Crystal record: Mn4Co3Ni (I4/mmm)

The starting structure is a calculated one from the Alexandria database (agm006077799).

Method
The geometry is from r2SCAN (our DFT code, 500 eV cutoff) under symmetry constraints. Single-point runs followed with the hybrid HSE06 (our DFT code). Values from PBEsol (our DFT code) follow a separate relaxation.

Computing times, on virtual CPUs of a shared AMD EPYC server
Method | k-points | One run
r2SCAN (our DFT code) | 9×9×9 | 2.1 min on 1 CPU
r2SCAN (VASP) | 9×9×9 | not given
PBEsol (our DFT code) | 9×9×9 | 83 s on 1 CPU
r2SCAN+rVV10 (our DFT code) | 9×9×9 | 76 s on 1 CPU
HSE06 (our DFT code) | 9×9×9 | 55 s on 16 CPUs
HSE12 (our DFT code) | 9×9×9 | 90 s on 16 CPUs
PBEsol+DMFT (w2dynamics) | 10×10×10 | not given
One run is the wall time to compute the 8-atom cell from scratch, at fixed geometry with those k-points, plus any analysis of its bands, orbitals and charges, which differs between methods. DMFT's k-points and times are for primitive cells, which can have fewer atoms, and one run covers its bands and all the iterations of its loop.

r2SCAN tends to overstate a metal's moments. The formation energy's elemental references include antiferromagnetic fcc Mn. HSE06 tends to make a metal's bands too wide and its moments too large, so a GGA is often nearer to measurement. The density of states is a broadened average over interpolated bands, and can be 20% or more from the value at the Fermi level itself. Bulk Mn4Co3Ni was computed with parallel spins. At its relaxed geometry under PBEsol, one antiparallel start ends about 50 meV per magnetic atom higher, and no other order was tried.

Structure
data_Mn4Co3Ni
_symmetry_space_group_name_H-M 'I4/mmm'
_symmetry_Int_Tables_number 139
_cell_length_a 4.046
_cell_length_b 4.046
_cell_length_c 11.449
_cell_angle_alpha 90
_cell_angle_beta 90
_cell_angle_gamma 90
loop_
_atom_site_label
_atom_site_fract_x
_atom_site_fract_y
_atom_site_fract_z
Mn1 0 0.5 0.1266
Co1 0 0 0
Co2 0 0 0.25
Ni1 0 0 0.5

Properties
Property | r2SCAN | HSE06 | PBEsol
Formation energy (eV/atom) | −0.205 | n/a | 0.040
Spin moment per atom (μB) | 2.14 | 2.46 | 2.11
Volume per atom (Å³) | 11.71 | n/a | 11.32
Bulk modulus (GPa) | n/a | n/a | 205
Density of states at E_F (states/eV per atom) | 0.70 | 0.61 | 0.87
Shear modulus (GPa) | n/a | n/a | 106

It has no band gap in r2SCAN, and the states at the Fermi level are mainly Co d and Mn d. It has none in HSE06 or HSE12 either. Dynamical mean-field theory (PBEsol+DMFT in w2dynamics; U = 7.3 eV and J = 0.88 eV on Co d; U = 6 eV and J = 0.76 eV on Mn d; U = 8.5 eV and J = 0.93 eV on Ni d) describes the paramagnet at 600 K. Such results depend on U and J. The paramagnet is a bad metal, in which d electrons of Mn scatter too strongly to form quasiparticles, so it has no mass enhancement. It has unscreened d moments of up to 3.4 μB.

Stability
At 0 K, PBEsol finds no imaginary vibration at the zone centre.